Relaxed structures: Hf23WO6

A second W atom was put on Hf sites at different distances from the first, in W-doped Hf4O. All runs used one cell of 30 atoms, in which the atoms and the lattice relaxed.

Hf23WO6 (C2), relaxed in PBEsol:
{"group": "C2", "cell": {"a": 11.878, "b": 11.025, "c": 8.102, "beta": 96.09}, "sites": [["Hf", "2a", 0, 0.4176, 0], ["Hf", "2a", 0, 0.9168, 0], ["Hf", "2b", 0, 0.2508, 0.5], ["Hf", "4c", 0.0791, 0.9986, 0.6701], ["Hf", "4c", 0.0808, 0.6683, 0.1763], ["Hf", "4c", 0.0833, 0.5023, 0.6589], ["Hf", "4c", 0.0866, 0.1665, 0.1641], ["Hf", "4c", 0.1636, 0.7514, 0.8324], ["Hf", "4c", 0.1659, 0.9136, 0.3343], ["Hf", "4c", 0.1669, 0.2515, 0.8323], ["Hf", "4c", 0.1678, 0.413, 0.3316], ["Hf", "4c", 0.2466, 0.5011, 0.0004], ["Hf", "4c", 0.2487, 0.1653, 0.5039], ["O", "4c", 0.0001, 0.3336, 0.7502], ["O", "4c", 0.1632, 0.8314, 0.5831], ["O", "4c", 0.1664, 0.8336, 0.0829], ["W", "2b", 0, 0.7539, 0.5]]}

Hf11WO3 (P1), close pair, relaxed in PBEsol:
30
Lattice="-6.2996 0.1724 5.0311 3.284 -5.6018 5.0099 2.9879 5.4397 5.0177" pbc="T T T"
Hf -1.545 -0.877 3.708
Hf 0.074 1.84 3.676
Hf 1.583 -0.926 3.813
O -0.043 -0.006 5.013
Hf -1.75 0.936 6.12
Hf 1.697 -4.654 6.238
Hf -0.206 3.637 6.238
Hf -0.092 -1.887 6.349
Hf 3.06 -1.874 6.258
Hf -3.199 -1.782 6.253
Hf 1.487 0.858 6.312
Hf 2.971 3.615 6.311
W -4.809 0.953 6.423
O -3.196 0.096 7.526
O 3.119 -0.054 7.55
W 0.308 -3.62 8.735
Hf 4.773 -0.949 8.745
Hf -1.585 -0.772 8.714
Hf 1.57 -0.99 8.84
Hf 0.006 1.847 8.756
Hf 3.18 1.771 8.823
Hf -3.13 1.962 8.82
Hf -2.752 -3.511 8.852
Hf -1.606 4.782 8.912
O -0.033 -0.032 10.05
O -2.97 -5.378 10.067
Hf -0.239 -2.014 11.204
Hf 1.524 0.819 11.329
Hf -1.614 0.936 11.264
O 3.135 -0.086 12.508

Hf11WO3 (P-1), middle pair, relaxed in PBEsol:
{"group": "P-1", "cell": {"a": 7.972, "b": 8.071, "c": 8.196, "alpha": 87.2, "beta": 86.28, "gamma": 83.36}, "sites": [["Hf", "2i", 0.0712, 0.75, 0.9128], ["Hf", "2i", 0.0814, 0.2664, 0.4042], ["Hf", "2i", 0.0834, 0.3928, 0.7527], ["Hf", "2i", 0.2153, 0.9462, 0.5753], ["Hf", "2i", 0.2537, 0.423, 0.0833], ["Hf", "2i", 0.2539, 0.59, 0.4145], ["Hf", "2i", 0.2558, 0.08, 0.9208], ["Hf", "2i", 0.403, 0.5935, 0.7434], ["Hf", "2i", 0.407, 0.0838, 0.2464], ["Hf", "2i", 0.4139, 0.7424, 0.0837], ["Hf", "2i", 0.426, 0.2432, 0.5732], ["O", "1a", 0, 0, 0], ["O", "1c", 0, 0.5, 0], ["O", "2i", 0.3263, 0.8386, 0.3332], ["O", "2i", 0.3389, 0.3375, 0.3315], ["W", "2i", 0.0867, 0.9088, 0.2369]]}

Hf11WO3 (P1), far pair, relaxed in PBEsol:
30
Lattice="-6.3224 0.0075 5.024 3.1509 -5.4999 5.0028 3.1378 5.4924 5.0028" pbc="T T T"
O 0.014 0.016 0.028
Hf -1.579 -0.891 3.736
Hf 1.571 -0.908 3.745
Hf 0.028 1.809 3.676
O -0.014 -0.008 5.01
Hf 3.173 -1.863 6.219
Hf -3.134 -1.825 6.212
W -4.729 0.865 6.244
Hf -1.615 0.911 6.236
Hf -0.045 3.673 6.202
Hf 1.569 -4.597 6.256
Hf -0.056 -1.865 6.298
Hf 1.561 0.901 6.261
Hf 3.157 3.672 6.315
O -3.197 0.026 7.49
O 3.141 -0.011 7.508
Hf -3.102 -3.669 8.707
Hf 0.006 1.844 8.739
Hf -0.072 -3.675 8.833
Hf 1.559 -0.908 8.778
Hf 4.711 -0.897 8.777
Hf -1.596 -0.841 8.769
Hf -3.195 1.848 8.806
Hf 3.106 1.806 8.839
Hf -1.602 4.622 8.773
O 0.001 0.022 10.053
Hf -0.07 -1.835 11.328
Hf -1.582 0.91 11.302
W 1.53 0.854 11.305
O 3.114 0.011 12.488
